Relaxed structures: Hf2IrPd

The outermost plane of Ir on both faces of a (001) film of Hf2IrPd was replaced by Co, Ni or Rh. The film has 16 atoms in its cell. They relaxed, at the in-plane lattice that an earlier step gave it.

A (001) film of Hf2IrPd, about 9 Å thick (on the ordered crystal's own axes), relaxed in PBEsol:
16
Lattice="9.7769 -0.0015 0 -0.6177 3.4215 0 0 0 19.4485" pbc="T T F"
Hf 7.851 3.184 6.388
Pd 0.688 1.891 6.528
Hf 3.616 0.653 6.726
Ir 6.249 1.128 6.708
Hf 1.072 0.193 8.558
Ir 2.821 2.276 8.611
Pd 8.348 1.507 8.658
Hf 5.48 2.756 8.676
Hf 3.679 0.664 10.772
Ir 6.338 1.144 10.837
Pd 0.811 1.913 10.79
Hf 8.088 3.227 10.89
Ir 2.91 2.292 12.741
Hf 5.543 2.767 12.723
Pd 8.471 1.529 12.92
Hf 1.308 0.236 13.06

A (001) film of Hf2IrPd, about 9 Å thick (on the ordered crystal's own axes), relaxed in r2SCAN:
16
Lattice="9.7769 -0.0015 0 -0.6177 3.4215 0 0 0 19.4485" pbc="T T F"
Hf 7.843 3.182 6.342
Pd 0.689 1.891 6.483
Hf 3.612 0.652 6.686
Ir 6.242 1.127 6.675
Hf 1.068 0.193 8.537
Ir 2.821 2.276 8.589
Pd 8.349 1.507 8.652
Hf 5.485 2.757 8.663
Hf 3.674 0.663 10.785
Pd 0.81 1.913 10.796
Ir 6.339 1.144 10.859
Hf 8.091 3.227 10.911
Ir 2.918 2.293 12.774
Hf 5.548 2.768 12.763
Pd 8.471 1.529 12.966
Hf 1.316 0.238 13.106

A (001) film of Hf2IrPd, about 9 Å thick (on the ordered crystal's own axes), with Co for the outermost Ir, relaxed in PBEsol:
16
Lattice="9.7769 -0.0015 0 -0.6177 3.4215 0 0 0 19.672" pbc="T T F"
Pd 0.611 1.877 6.624
Hf 7.753 3.166 6.56
Hf 3.765 0.68 6.912
Co 6.33 1.143 7.013
Hf 1.056 0.191 8.622
Ir 2.826 2.277 8.711
Pd 8.332 1.504 8.813
Hf 5.511 2.761 8.819
Hf 3.648 0.659 10.853
Pd 0.827 1.916 10.859
Ir 6.333 1.143 10.961
Hf 8.103 3.229 11.05
Co 2.829 2.277 12.659
Hf 5.394 2.74 12.76
Pd 8.548 1.543 13.048
Hf 1.406 0.254 13.113

A (001) film of Hf2IrPd, about 9 Å thick (on the ordered crystal's own axes), with Co for the outermost Ir, relaxed in r2SCAN:
16
Lattice="9.7769 -0.0015 0 -0.6177 3.4215 0 0 0 19.672" pbc="T T F"
Hf 7.737 3.163 6.511
Pd 0.615 1.878 6.582
Hf 3.77 0.681 6.881
Co 6.322 1.141 6.974
Hf 1.05 0.189 8.601
Ir 2.822 2.276 8.692
Pd 8.33 1.504 8.804
Hf 5.516 2.762 8.807
Hf 3.643 0.658 10.865
Pd 0.829 1.916 10.868
Ir 6.337 1.144 10.98
Hf 8.11 3.231 11.071
Co 2.837 2.279 12.698
Hf 5.389 2.739 12.791
Pd 8.544 1.542 13.09
Hf 1.422 0.257 13.161

A (001) film of Hf2IrPd, about 9 Å thick (on the ordered crystal's own axes), with Ni for the outermost Ir, relaxed in PBEsol:
16
Lattice="9.7769 -0.0015 0 -0.6177 3.4215 0 0 0 19.672" pbc="T T F"
Hf 7.802 3.175 6.545
Pd 0.641 1.882 6.678
Hf 3.63 0.655 6.901
Ni 6.237 1.126 6.893
Hf 1.051 0.19 8.683
Pd 8.269 1.493 8.7
Ir 2.817 2.275 8.755
Hf 5.459 2.752 8.777
Hf 3.7 0.668 10.896
Ir 6.342 1.145 10.918
Pd 0.89 1.927 10.972
Hf 8.108 3.23 10.989
Ni 2.922 2.294 12.779
Hf 5.53 2.765 12.771
Pd 8.519 1.538 12.994
Hf 1.357 0.245 13.128

A (001) film of Hf2IrPd, about 9 Å thick (on the ordered crystal's own axes), with Ni for the outermost Ir, relaxed in r2SCAN:
16
Lattice="9.7769 -0.0015 0 -0.6177 3.4215 0 0 0 19.672" pbc="T T F"
Hf 7.798 3.174 6.497
Pd 0.651 1.884 6.626
Hf 3.65 0.659 6.865
Ni 6.25 1.128 6.871
Hf 1.052 0.19 8.652
Pd 8.289 1.496 8.706
Ir 2.821 2.276 8.726
Hf 5.468 2.754 8.772
Hf 3.691 0.666 10.9
Ir 6.338 1.144 10.946
Pd 0.87 1.924 10.966
Hf 8.107 3.23 11.021
Ni 2.909 2.292 12.801
Hf 5.509 2.761 12.807
Pd 8.508 1.536 13.046
Hf 1.361 0.246 13.175

A (001) film of Hf2IrPd, about 9 Å thick (on the ordered crystal's own axes), with Rh for the outermost Ir, relaxed in PBEsol:
16
Lattice="9.7769 -0.0015 0 -0.6177 3.4215 0 0 0 19.672" pbc="T T F"
Hf 7.861 3.186 6.521
Pd 0.679 1.889 6.661
Rh 6.254 1.129 6.797
Hf 3.608 0.651 6.864
Hf 1.07 0.193 8.684
Pd 8.32 1.502 8.742
Ir 2.827 2.277 8.748
Hf 5.481 2.756 8.789
Hf 3.679 0.664 10.883
Ir 6.332 1.143 10.924
Pd 0.839 1.918 10.93
Hf 8.089 3.227 10.988
Hf 5.551 2.769 12.808
Rh 2.906 2.291 12.875
Pd 8.48 1.531 13.011
Hf 1.298 0.234 13.151

A (001) film of Hf2IrPd, about 9 Å thick (on the ordered crystal's own axes), with Rh for the outermost Ir, relaxed in r2SCAN:
16
Lattice="9.7769 -0.0015 0 -0.6177 3.4215 0 0 0 19.672" pbc="T T F"
Hf 7.856 3.185 6.48
Pd 0.681 1.889 6.617
Hf 3.606 0.651 6.822
Rh 6.248 1.128 6.762
Hf 1.068 0.193 8.663
Pd 8.323 1.503 8.738
Ir 2.827 2.277 8.723
Hf 5.485 2.757 8.78
Hf 3.674 0.663 10.892
Ir 6.332 1.143 10.949
Pd 0.836 1.917 10.934
Hf 8.091 3.227 11.009
Hf 5.553 2.769 12.85
Rh 2.911 2.292 12.91
Pd 8.478 1.531 13.055
Hf 1.303 0.235 13.192
